Relaxed structures: Ti2Sn3S8Se2

One point defect at a time was put into Ti2Sn3S8Se2: S vacancy (site 2 of 8); Sn-on-Ti antisite (site 2 of 2). The perfect cell has 45 atoms. Its lattice was held, and the atoms relaxed.

Ti2Sn3S8Se2 (P3m1), relaxed in r2SCAN+D3(BJ):
{"group": "P3m1", "cell": {"a": 3.604, "c": 29.559}, "sites": [["S", "1b", "1/3", "2/3", 0.1465], ["S", "1b", "1/3", "2/3", 0.7587], ["S", "1b", "1/3", "2/3", 0.9591], ["S", "1c", "2/3", "1/3", 0.0485], ["S", "1c", "2/3", "1/3", 0.2359], ["S", "1c", "2/3", "1/3", 0.4445], ["S", "1c", "2/3", "1/3", 0.6559], ["S", "1c", "2/3", "1/3", 0.8589], ["Se", "1b", "1/3", "2/3", 0.3387], ["Se", "1b", "1/3", "2/3", 0.5501], ["Sn", "1a", 0, 0, 0.3941], ["Sn", "1a", 0, 0, 0.6056], ["Sn", "1a", 0, 0, 0.8088], ["Ti", "1a", 0, 0, 0.0037], ["Ti", "1a", 0, 0, 0.1911]]}

Ti2Sn3S8Se2 (P3m1), relaxed in rVV10:
{"group": "P3m1", "cell": {"a": 3.669, "c": 29.329}, "sites": [["S", "1b", "1/3", "2/3", 0.1398], ["S", "1b", "1/3", "2/3", 0.342], ["S", "1b", "1/3", "2/3", 0.5534], ["S", "1b", "1/3", "2/3", 0.7636], ["S", "1b", "1/3", "2/3", 0.9514], ["S", "1c", "2/3", "1/3", 0.0419], ["S", "1c", "2/3", "1/3", 0.243], ["S", "1c", "2/3", "1/3", 0.8541], ["Se", "1c", "2/3", "1/3", 0.4513], ["Se", "1c", "2/3", "1/3", 0.6628], ["Sn", "1a", 0, 0, 0.1915], ["Sn", "1a", 0, 0, 0.3939], ["Sn", "1a", 0, 0, 0.6054], ["Ti", "1a", 0, 0, 0.809], ["Ti", "1a", 0, 0, 0.9967]]}

A neutral S vacancy (site 2 of 8) in Ti2Sn3S8Se2 (P3m1), 45-atom cell, relaxed in r2SCAN+D3(BJ):
44
Lattice="0 6.2423 0 -5.406 -3.1212 0 0 0 29.5591" pbc="T T T"
S -3.786 1.984 1.224
S -0.179 1.973 1.222
S -1.99 -1.146 1.253
S -5.368 0.693 4.111
S -2.087 1.253 4.111
Sn -5.181 -2.987 5.016
Sn -3.565 0.248 5.858
Sn -1.571 3.037 5.858
S -1.56 -0.896 6.803
S -5.191 -1.056 7.195
S -3.514 2.281 7.195
S -3.432 -1.976 10.16
S -5.244 1.143 10.157
S -1.636 1.137 10.157
Sn -5.245 -3.023 11.644
Sn -3.439 0.1 11.646
Sn -1.638 3.221 11.646
Se -5.245 -0.943 13.283
Se -1.641 -0.943 13.289
Se -3.444 2.179 13.283
S -3.56 -2.052 16.419
S -5.362 1.069 16.419
S -1.757 1.07 16.419
Sn -5.365 -3.094 17.908
Sn -3.563 0.027 17.907
Sn -1.761 3.148 17.908
Se -5.369 -1.016 19.547
Se -1.766 -1.016 19.547
Se -3.567 2.105 19.547
S -1.895 0.979 22.596
S -3.702 4.102 22.596
S -0.096 4.104 22.597
Ti -3.698 -0.094 23.897
Ti -1.892 3.026 23.906
Ti -0.095 6.147 23.964
S -3.699 2.019 25.241
S -0.098 2.022 25.242
S -1.902 5.14 25.242
S -3.78 -2.183 28.143
S -1.982 0.932 28.148
S -0.183 4.062 28.149
Ti -3.791 -0.136 29.434
Ti -1.986 2.989 29.436
Ti -0.187 6.109 29.539

A neutral S vacancy (site 2 of 8) in Ti2Sn3S8Se2 (P3m1), 45-atom cell, relaxed in rVV10:
44
Lattice="0 6.3545 0 -5.5032 -3.1773 0 0 0 29.3293" pbc="T T T"
Ti -0.203 6.182 0.09
S -0.189 2.024 1.244
S -2.037 -1.133 1.293
S -3.855 2.056 1.251
S -5.469 0.678 4.061
S -2.152 1.287 4.061
Sn -5.293 -3.051 4.939
Sn -3.624 0.252 5.858
Sn -1.599 3.098 5.858
S -1.576 -0.905 6.819
S -5.283 -1.095 7.197
S -3.595 2.334 7.197
S -3.482 -2.006 10.02
S -5.331 1.169 10.014
S -1.657 1.159 10.014
Sn -5.333 -3.075 11.534
Sn -3.494 0.105 11.538
Sn -1.66 3.282 11.538
Se -5.335 -0.959 13.219
Se -1.666 -0.958 13.226
Se -3.501 2.22 13.219
S -3.615 -2.08 16.219
S -5.449 1.097 16.219
S -1.78 1.097 16.219
Sn -5.455 -3.142 17.745
Sn -3.62 0.035 17.743
Sn -1.786 3.212 17.743
Se -5.461 -1.027 19.426
Se -1.792 -1.027 19.427
Se -3.627 2.15 19.426
S -3.771 -2.174 22.392
S -1.948 1.006 22.392
S -0.105 4.185 22.401
Ti -1.902 3.037 23.645
Ti -3.774 -0.151 23.67
Ti -0.086 6.22 23.876
S -1.946 -1.101 25.057
S -3.768 2.074 25.058
S -0.105 2.069 25.054
S -3.839 -2.206 27.921
S -2.031 0.96 27.927
S -0.193 4.151 27.944
Ti -3.884 -0.192 29.189
Ti -2.012 2.991 29.172

A neutral Sn-on-Ti antisite (site 2 of 2) in Ti2Sn3S8Se2 (P3m1), 45-atom cell, spin-polarized, relaxed in r2SCAN+D3(BJ):
{"group": "P31m", "cell": {"a": 6.242, "c": 29.559}, "sites": [["S", "3c", 0, 0.3328, 0.0425], ["S", "3c", 0, 0.3333, 0.2418], ["S", "3c", 0, 0.3468, 0.8557], ["S", "3c", 0, 0.654, 0.7624], ["S", "3c", 0, 0.6661, 0.9532], ["S", "3c", 0, 0.6666, 0.5538], ["S", "3c", 0, 0.6667, 0.1416], ["S", "3c", 0, 0.6667, 0.3435], ["Se", "3c", 0, 0.3332, 0.6596], ["Se", "3c", 0, 0.3334, 0.4492], ["Sn", "1a", 0, 0, 0.1917], ["Sn", "1a", 0, 0, 0.3938], ["Sn", "1a", 0, 0, 0.6041], ["Sn", "1a", 0, 0, 0.8092], ["Sn", "2b", "1/3", "2/3", 0.1918], ["Sn", "2b", "1/3", "2/3", 0.3938], ["Sn", "2b", "1/3", "2/3", 0.6042], ["Ti", "1a", 0, 0, 0.9955], ["Ti", "2b", "1/3", "2/3", 0.8091], ["Ti", "2b", "1/3", "2/3", 0.9991]]}

A neutral Sn-on-Ti antisite (site 2 of 2) in Ti2Sn3S8Se2 (P3m1), 45-atom cell, spin-polarized, relaxed in rVV10:
{"group": "P31m", "cell": {"a": 6.355, "c": 29.329}, "sites": [["S", "3c", 0, 0.3333, 0.2436], ["S", "3c", 0, 0.3336, 0.0434], ["S", "3c", 0, 0.351, 0.8563], ["S", "3c", 0, 0.6508, 0.7612], ["S", "3c", 0, 0.666, 0.953], ["S", "3c", 0, 0.666, 0.552], ["S", "3c", 0, 0.6667, 0.3415], ["S", "3c", 0, 0.6667, 0.1405], ["Se", "3c", 0, 0.3324, 0.6614], ["Se", "3c", 0, 0.3333, 0.4508], ["Sn", "1a", 0, 0, 0.1919], ["Sn", "1a", 0, 0, 0.3932], ["Sn", "1a", 0, 0, 0.6037], ["Sn", "1a", 0, 0, 0.8093], ["Sn", "2b", "1/3", "2/3", 0.192], ["Sn", "2b", "1/3", "2/3", 0.3932], ["Sn", "2b", "1/3", "2/3", 0.6042], ["Ti", "1a", 0, 0, 0.9921], ["Ti", "2b", "1/3", "2/3", 0.0012], ["Ti", "2b", "1/3", "2/3", 0.8088]]}
